CuSn2Zn3O6 (P4mm)

This crystal was built from CdSn2Zn3O6 (P4mm; itself made from SnO by substitution) by replacing Cd by Cu.

Method
The geometry is from r2SCAN+rVV10 (VASP, 520 eV cutoff) under symmetry constraints. Values from rev-vdW-DF2 (VASP) follow a separate relaxation.

Computing times, on virtual CPUs of a shared Intel Xeon server
Method | k-points | One run
r2SCAN+rVV10 (VASP) | 8×8×3 | 5 min on 12 CPUs
rev-vdW-DF2 (VASP) | 8×8×3 | 2.6 min on 8 CPUs
One run is the wall time to compute the 12-atom cell from scratch, at fixed geometry with those k-points, plus any analysis of its bands, orbitals and charges, which differs between methods.

An atom moved by 1.1 Å as the cell relaxed, so its bonds may not be those that it was built with. A machine-learned potential finds that this structure, once disturbed, distorts and gains at least 64 meV per atom. r2SCAN+rVV10 often misses the gap of magnetic compounds like this one. The density of states is a broadened average over interpolated bands, and can be 20% or more from the value at the Fermi level itself. The spins were started parallel, and another order may lie lower.

Structure
{"space_group": "P4mm (No. 99)", "abc_angstrom": [3.853, 3.853, 11.747], "angles": [90, 90, 90], "sites": [["O", "2c", 0, 0.5, 0.0047], ["O", "2c", 0, 0.5, 0.372], ["O", "2c", 0, 0.5, 0.6323], ["Zn", "1a", 0, 0, 0.9599], ["Zn", "1a", 0, 0, 0.4156], ["Zn", "1b", 0.5, 0.5, 0.5794], ["Cu", "1b", 0.5, 0.5, 0.0295], ["Sn", "1b", 0.5, 0.5, 0.2726], ["Sn", "1a", 0, 0, 0.7252]]}

Properties
Property | r2SCAN+rVV10 | rev-vdW-DF2
Formation energy (eV/atom) | −1.212 | −1.165
Spin moment per atom (μB) | 0.02 | 0.02
Volume per atom (Å³) | 14.53 | 15.06
Density of states within 0.4 eV of E_F (states/eV per atom) | 0.09 | 0.11

It has no band gap in r2SCAN+rVV10, and the states at the Fermi level are mainly Cu d and O p. The hybrid HSE06 in the program VASP has no result, as it failed a test of convergence.